Computed properties of La2RhGa (P21/m)

The starting structure is a calculated one from the Alexandria database (agm003629492).

How was it computed?
The geometry is from r2SCAN (VASP, 450 eV cutoff) under symmetry constraints. Single-point runs followed with SG4 (VASP). Values from PBEsol (Quantum ESPRESSO) and the machine-learned potential PET-OMAD-S follow a separate relaxation.

Computing times, on virtual CPUs of a shared Intel Xeon server
Method | k-points | One run
r2SCAN (VASP) | 7×10×5 | not given
PBEsol (Quantum ESPRESSO) | 7×10×5 | 4.3 min on 16 CPUs
SG4 (VASP) | 7×10×5 | not given
PET-OMAD-S | n/a | under 1 s on 1 CPU
One run is the wall time to compute the 8-atom cell from scratch, at fixed geometry with those k-points, plus any analysis of its bands, orbitals and charges, which differs between methods.

SG4 is a GGA for solids, built on the semiclassical atom's expansion to fourth order. The density of states is a broadened average over interpolated bands, and can be 20% or more from the value at the Fermi level itself.

What does the calculation predict?
Property | r2SCAN | PBEsol | PET-OMAD-S | SG4
Formation energy (eV/atom) | −0.732 | −0.634 | −0.688 | n/a
Volume per atom (Å³) | 26.17 | 24.89 | 25.05 | n/a
Density of states at E_F (states/eV per atom) | 0.74 | 0.81 | n/a | 0.81

It has no band gap in r2SCAN. r2SCAN in the program GPAW has no result, as it didn't converge within the allowed steps.

What is known of its stability?
At 0 K, PET-OMAD-S finds almost no stiffness against one strain.

Where are the atoms?
Monoclinic, P21/m (No. 11), with a = 6.326 Å, b = 3.981 Å, c = 8.888 Å, β = 110.7°
Ga 2e (0.347, 1/4, 0.712)
Rh 2e (0.887, 1/4, 0.207)
La 2e (0.187, 3/4, 0.407), 2e (0.277, 1/4, 0.048)